Trigonal CoIn2SnBi from first principles

CoIn2SnBi was derived from AuIn2SnBi (P3m1; itself made from Au3In2 by substitution) by replacing Au by Cu, then replacing Cu by Co.

Structure relaxed by r2SCAN in our DFT code. Relaxed separately: the hybrid HSE06 (our DFT code), PBEsol (our DFT code) and the machine-learned potential PET-OMat-S.

Computing times, on virtual CPUs of a shared AMD EPYC server
Method | k-points | One run
r2SCAN (our DFT code) | 10×10×5 | 63 s on 1 CPU
PBEsol (our DFT code) | 10×10×5 | 36 s on 1 CPU
revTPSS (VASP) | 10×10×5 | not given
HSE06 (our DFT code) | 8×8×4 | 62 s on 4 CPUs
PET-OMat-S | n/a | under 1 s on 1 CPU
PBEsol+DMFT (w2dynamics) | 10×10×6 | not given
One run is the wall time to compute the 5-atom cell from scratch, at fixed geometry with those k-points, plus any analysis of its bands, orbitals and charges, which differs between methods. DMFT's k-points and times are for primitive cells, which can have fewer atoms, and one run covers its bands and all the iterations of its loop.

The properties listed below are for a state with no moment on Co. HSE06 tends to make a metal's bands too wide and its moments too large, so a GGA is often nearer to measurement. The density of states is a broadened average over interpolated bands, and can be 20% or more from the value at the Fermi level itself.

{"space_group": "P3m1 (No. 156)", "abc_angstrom": [4.201, 4.201, 8.076], "angles": [90, 90, 120], "sites": [["In", "1b", 0.3333, 0.6667, 0.4394], ["In", "1a", 0, 0, 0.6542], ["Sn", "1a", 0, 0, 0.219], ["Co", "1b", 0.3333, 0.6667, 0.7694], ["Bi", "1c", 0.6667, 0.3333, 0.9181]]}

Property | r2SCAN | HSE06 | PBEsol | PET-OMat-S
Formation energy (eV/atom) | 0.215 | 0.294 | 0.139 | 0.184
Volume per atom (Å³) | 24.69 | 24.36 | 23.98 | 25.49
Bulk modulus (GPa) | n/a | 57 | 58 | 44
Density of states at E_F (states/eV per atom) | 0.57 | 0.45 | 0.58 | n/a
Highest phonon at Γ (cm⁻¹) | 197 | 206 | 204 | 185

It has no band gap in r2SCAN. It has none in HSE06 either. Dynamical mean-field theory (PBEsol+DMFT in w2dynamics; U = 7.3 eV and J = 0.88 eV on Co d) describes the paramagnet at 600 K. Such results depend on U and J. The paramagnet is a Fermi liquid. It has a mass enhancement of 1.3 and no large unscreened d moment.

At 0 K, r2SCAN finds no imaginary vibration at the zone centre. In r2SCAN it is unstable against its elements.